Trigonal Au3Ag3In2Sn from first principles

The starting structure is that of AuIn2 (Fm-3m), with 1/2 of the In replaced by Ag and 1/6 of the In replaced by Sn in one ordered arrangement.

Structure relaxed by PBE in the program GPAW. Relaxed separately: the machine-learned potential SevenNet-0 and LDA (VASP).

Computing times, on virtual CPUs of a shared server
Method | k-points | One run
PBE (GPAW) | 8×8×3 | 2.4 min on 4 CPUs
LDA (VASP) | 8×8×3 | not given
r2SCAN+rVV10 (VASP) | 8×8×3 | not given
SevenNet-0 | n/a | under 1 s on 1 CPU
One run is the wall time to compute the 9-atom cell from scratch, at fixed geometry with those k-points, plus any analysis of its bands, orbitals and charges, which differs between methods.

A machine-learned potential finds that this structure, once disturbed, distorts and gains at least 57 meV per atom. The density of states is a broadened average over interpolated bands, and can be 20% or more from the value at the Fermi level itself.

The crystal is trigonal (P3m1). Its primitive cell in fractional coordinates:
a, b, c = 4.675, 4.675, 11.086 Å; α, β, γ = 90°, 90°, 120°
Ag 0.6667 0.3333 0.4024
Ag 0.3333 0.6667 0.0822
Ag 0 0 0.2525
In 0.6667 0.3333 0.9459
In 0.3333 0.6667 0.5718
Sn 0 0 0.7475
Au 0 0 0.9989
Au 0.6667 0.3333 0.6705
Au 0.3333 0.6667 0.3284

At 0 K, SevenNet-0 finds a vibration that is very soft or unstable.

Method | Formation energy (eV/atom) | Volume per atom (Å³) | Density of states at E_F (states/eV per atom)
PBE | −0.048 | 23.32 | 0.37
SevenNet-0 | −0.060 | 23.73 | n/a
LDA | −0.015 | 21.23 | 0.36

It has no band gap in PBE.